Crystal record: La3ScPt4 (P4/mmm)

This crystal was modelled from Ca3ScPt4 (P4/mmm) by replacing Ca by La.

Method
The geometry is from PBEsol (our DFT code, 420 eV cutoff) under symmetry constraints. Values from the hybrid HSE06 (our DFT code), the machine-learned potential SevenNet-0 and r2SCAN (our DFT code) follow a separate relaxation.

Computing times, on virtual CPUs of a shared AMD EPYC server
Method | k-points | One run
PBEsol (our DFT code) | 12×12×3 | 56 s on 1 CPU
r2SCAN (our DFT code) | 12×12×3 | 60 s on 1 CPU
mBEEF (VASP) | 12×12×3 | not given
HSE06 (our DFT code) | 10×10×3 | 57 s on 8 CPUs
HSE03 (our DFT code) | 10×10×3 | 56 s on 8 CPUs
SevenNet-0 | n/a | under 1 s on 1 CPU
One run is the wall time to compute the 8-atom cell from scratch, at fixed geometry with those k-points, plus any analysis of its bands, orbitals and charges, which differs between methods.

HSE06 tends to make a metal's bands too wide and its moments too large, so a GGA is often nearer to measurement. The density of states is a broadened average over interpolated bands, and can be 20% or more from the value at the Fermi level itself.

Structure
The crystal is tetragonal, P4/mmm (No. 123), with a = 3.486 Å, c = 14.321 Å. Its sites are La 1a (0, 0, 0), 2g (0, 0, 0.2613); Sc 1b (0, 0, 1/2); Pt 2h (1/2, 1/2, 0.1300), 2h (1/2, 1/2, 0.3987).

Stability
At 0 K, PBEsol finds no imaginary vibration at the zone centre, though SevenNet-0 finds a vibration that is very soft or unstable.

Properties
Property | PBEsol | HSE06 | SevenNet-0 | r2SCAN
Formation energy (eV/atom) | −1.011 | −1.177 | −1.132 | −1.150
Volume per atom (Å³) | 21.75 | 22.66 | 22.97 | 22.58
Bulk modulus (GPa) | 106 | n/a | 98 | 102
Density of states at E_F (states/eV per atom) | 0.74 | 0.56 | n/a | 0.67
Shear modulus (GPa) | 22 | n/a | 15 | 21
Debye temperature from elasticity (K) | 165 | n/a | 138 | 163
Highest phonon at Γ (cm⁻¹) | 232 | n/a | 172 | 228

It has no band gap in PBEsol. It has none in HSE06 or HSE03 either.